Computed properties of In4AsBi3 (R3m)

In4AsBi3 was derived from Ga4AsBi3 (R3m) by replacing Ga by In.

How was it computed?
Our DFT code relaxed the cell in r2SCAN, with our DFT code's soft PAW datasets, plane waves to 500 eV, Gaussian smearing of 0.1 eV. A copy was also relaxed with PBEsol (our DFT code), the machine-learned potential SevenNet-l3i5 and optPBE-vdW (VASP).

Computing times, on virtual CPUs of a shared AMD EPYC server
Method | k-points | One run
r2SCAN (our DFT code) | 10×10×10 | 3.6 min on 2 CPUs
PBEsol (our DFT code) | 10×10×10 | 3.9 min on 1 CPU
optPBE-vdW (VASP) | 10×10×10 | not given
r2SCAN+SOC (our DFT code) | 10×10×10 | 3.5 min on 6 CPUs
HSE06 (our DFT code) | 8×8×8 | 4.7 min on 16 CPUs
SevenNet-l3i5 | n/a | under 1 s on 1 CPU
One run is the wall time to compute the 8-atom cell from scratch, at fixed geometry with those k-points, plus any analysis of its bands, orbitals and charges, which differs between methods.

optPBE-vdW is a nonlocal van der Waals functional whose exchange was fitted to molecular dimers. The density of states is a broadened average over interpolated bands, and can be 20% or more from the value at the Fermi level itself.

Where are the atoms?
The crystal is trigonal (R3m). Its primitive cell in POSCAR format:
In4AsBi3
1.0
-4.6633 0 0
2.3316 -4.0385 0
2.3316 1.3462 15.2578
In As Bi
4 1 3
Direct
0.0011 0.0005 0.0016
0.5077 0.7539 0.2616
0.0142 0.5071 0.5212
0.5205 0.2603 0.7808
0.6366 0.3183 0.955
0.6351 0.8176 0.4527
0.1412 0.5706 0.7118
0.1291 0.0646 0.1937

What does the calculation predict?
Formation energy (eV/atom): r2SCAN gives −0.122, PBEsol gives 0.025, SevenNet-l3i5 gives −0.009, optPBE-vdW gives −0.010
Volume per atom (Å³): r2SCAN gives 35.92, PBEsol gives 35.38, SevenNet-l3i5 gives 37.68, optPBE-vdW gives 37.87
Bulk modulus (GPa): PBEsol gives 39, SevenNet-l3i5 gives 40
Density of states at E_F (states/eV per atom): r2SCAN gives 0.07, PBEsol gives 0.11, optPBE-vdW gives 0.14
Shear modulus (GPa): PBEsol gives 15, SevenNet-l3i5 gives 10
Debye temperature from elasticity (K): PBEsol gives 153, SevenNet-l3i5 gives 128
Highest phonon at Γ (cm⁻¹): r2SCAN gives 195, PBEsol gives 192, SevenNet-l3i5 gives 194

It has no band gap in r2SCAN. It has none in HSE06 either.

What is known of its stability?
At 0 K, r2SCAN finds no imaginary vibration at the zone centre.